Relaxed structures: AuBiS2

In AuBiS2, every Au atom was replaced by In or Hg. Each began in the structure of AuBiS2, and the atoms and the lattice relaxed within its symmetry.

AuBiS2 (P3m1), unstable to distortion according to a learned potential, relaxed in PBEsol (VASP):
{"group": "P3m1", "cell": {"a": 4.175, "c": 6.892}, "sites": [["Au", "1b", "1/3", "2/3", 0.9328], ["Bi", "1c", "2/3", "1/3", 0.535], ["S", "1b", "1/3", "2/3", 0.3421], ["S", "1c", "2/3", "1/3", 0.9301]]}

AuBiS2 (P3m1), unstable to distortion according to a learned potential, relaxed in PBE (SIESTA):
{"group": "P3m1", "cell": {"a": 4.346, "c": 6.958}, "sites": [["Au", "1b", "1/3", "2/3", 0.9378], ["Bi", "1c", "2/3", "1/3", 0.5311], ["S", "1b", "1/3", "2/3", 0.3498], ["S", "1c", "2/3", "1/3", 0.9213]]}

InBiS2 (P3m1), unstable to distortion according to a learned potential, relaxed in PBE (SIESTA):
{"group": "P3m1", "cell": {"a": 4.707, "c": 8.026}, "sites": [["Bi", "1c", "2/3", "1/3", 0.509], ["In", "1b", "1/3", "2/3", 0.9771], ["S", "1b", "1/3", "2/3", 0.4244], ["S", "1c", "2/3", "1/3", 0.8295]]}

HgBiS2 (P3m1), unstable to distortion according to a learned potential, relaxed in PBE (SIESTA):
{"group": "P3m1", "cell": {"a": 4.095, "c": 8.135}, "sites": [["Bi", "1c", "2/3", "1/3", 0.5302], ["Hg", "1b", "1/3", "2/3", 0.0088], ["S", "1b", "1/3", "2/3", 0.3249], ["S", "1c", "2/3", "1/3", 0.8761]]}

InBiS2 (P3m1), held on the lattice of AuBiS2, relaxed in PBEsol (VASP):
{"group": "P3m1", "cell": {"a": 4.175, "c": 6.893}, "sites": [["Bi", "1c", "2/3", "1/3", 0.5153], ["In", "1b", "1/3", "2/3", 0.8749], ["S", "1b", "1/3", "2/3", 0.3251], ["S", "1c", "2/3", "1/3", 0.0247]]}

InBiS2 (P3m1), held on the lattice of AuBiS2, relaxed in PBE (SIESTA):
{"group": "P3m1", "cell": {"a": 4.348, "c": 6.955}, "sites": [["Bi", "1c", "2/3", "1/3", 0.4966], ["In", "1b", "1/3", "2/3", 0.8794], ["S", "1b", "1/3", "2/3", 0.3334], ["S", "1c", "2/3", "1/3", 0.0306]]}
